Relaxed structures: SiGe

One point defect at a time was put into SiGe: Si vacancy (site 4 of 5); Si-on-Ge antisite (site 4 of 5). The perfect cell has 50 atoms. Its lattice was held, and the atoms relaxed.

SiGe (Imm2), relaxed in PBE (GPAW):
{"group": "Imm2", "cell": {"a": 3.971, "b": 3.974, "c": 28.007}, "sites": [["Ge", "2a", 0, 0, 0.2968], ["Ge", "2a", 0, 0, 0.9013], ["Ge", "2b", 0, 0.5, 0.4536], ["Ge", "2b", 0, 0.5, 0.6491], ["Ge", "2b", 0, 0.5, 0.8492], ["Si", "2a", 0, 0, 0.099], ["Si", "2a", 0, 0, 0.5036], ["Si", "2a", 0, 0, 0.6993], ["Si", "2b", 0, 0.5, 0.0514], ["Si", "2b", 0, 0.5, 0.2467]]}

A neutral Si vacancy (site 4 of 5) in SiGe (Imm2), 50-atom cell, spin-polarized, relaxed in PBE (GPAW):
49
Lattice="-3.9745 -7.9415 0 7.949 -3.9707 0 1.9872 -5.9561 14.0037" pbc="T T T"
Si 5.962 -5.956 0.115
Si 1.968 -9.897 0.168
Si -1.968 -5.986 0.168
Si 1.973 -5.986 0.162
Si 2.002 -1.956 0.162
Si 5.993 -7.94 1.448
Si 1.987 -3.971 1.449
Si 5.93 -3.973 1.448
Si -1.988 -7.944 1.547
Si 1.988 -7.939 1.547
Si 3.946 -11.916 2.777
Si 4.003 -7.937 2.777
Si 0.015 -4.021 2.789
Si 3.96 -3.92 2.789
Ge 0.002 -9.722 4.006
Ge -0.002 -6.161 4.006
Ge 3.974 -9.927 4.189
Ge 7.946 -5.973 4.182
Ge 3.977 -5.939 4.182
Si 6.001 -9.959 5.527
Si -1.95 -9.898 5.52
Si 1.948 -9.894 5.527
Si 1.95 -5.985 5.52
Si 5.962 -5.956 5.582
Si 1.987 -3.971 6.845
Si 1.975 -11.892 6.884
Si 5.962 -11.912 6.895
Si 5.974 -7.962 6.884
Si 1.987 -7.941 6.895
Ge -0.011 -11.916 8.285
Ge 3.97 -11.9 8.298
Ge 3.979 -7.953 8.298
Ge 0 -7.941 8.308
Ge 7.96 -7.938 8.285
Ge 3.972 -13.9 9.771
Ge -0.002 -9.929 9.782
Ge 3.974 -9.927 9.789
Ge 7.951 -9.925 9.782
Ge 3.977 -5.954 9.771
Ge 1.987 -13.898 11.243
Ge 5.961 -13.905 11.253
Ge 1.99 -9.935 11.263
Ge 5.959 -9.919 11.263
Ge 1.988 -5.949 11.253
Ge 1.99 -11.926 12.735
Ge 5.953 -11.925 12.727
Ge 1.996 -7.928 12.727
Ge 5.959 -7.928 12.735
Ge 5.962 -15.883 12.755

A neutral Si-on-Ge antisite (site 4 of 5) in SiGe (Imm2), 50-atom cell, relaxed in PBE (GPAW):
50
Lattice="-3.9745 -7.9415 0 7.949 -3.9707 0 1.9872 -5.9561 14.0037" pbc="T T T"
Si 1.989 -9.926 0.103
Si -1.983 -5.96 0.108
Si 1.987 -5.956 0.112
Si 5.958 -5.953 0.108
Si 1.986 -1.986 0.103
Si -1.983 -7.947 1.447
Si 1.983 -7.946 1.447
Si 5.962 -7.941 1.44
Si 1.991 -3.966 1.447
Si 5.957 -3.965 1.447
Si 3.974 -11.912 2.773
Si 0 -7.977 2.798
Si 3.975 -7.935 2.773
Si 0 -3.977 2.773
Si 3.975 -3.935 2.798
Si 0 -9.927 4.177
Ge 3.964 -9.924 4.177
Ge -0.003 -5.966 4.178
Ge 7.959 -5.959 4.177
Ge 3.977 -5.946 4.178
Si -1.951 -9.927 5.555
Si 1.951 -9.927 5.555
Si 5.956 -9.927 5.581
Si 1.987 -5.956 5.581
Si 5.968 -5.956 5.581
Si 1.982 -11.908 6.902
Si 5.967 -11.916 6.902
Si 1.981 -7.946 6.902
Si 5.962 -7.941 6.909
Si 1.994 -3.966 6.902
Ge 0.001 -11.914 8.311
Ge 3.974 -11.912 8.301
Ge -0.001 -7.94 8.311
Ge 3.971 -7.945 8.306
Ge 7.953 -7.938 8.306
Ge 3.973 -13.895 9.776
Ge 0 -9.927 9.778
Ge 3.976 -9.929 9.776
Ge 7.951 -9.924 9.777
Ge 3.973 -5.959 9.777
Ge 1.987 -13.898 11.238
Ge 5.962 -13.898 11.238
Ge 1.987 -9.927 11.238
Ge 5.962 -9.927 11.238
Ge 1.987 -5.956 11.238
Ge 5.964 -15.885 12.708
Ge 1.989 -11.911 12.708
Ge 5.96 -11.913 12.708
Ge 1.985 -7.94 12.708
Ge 5.962 -7.941 12.706
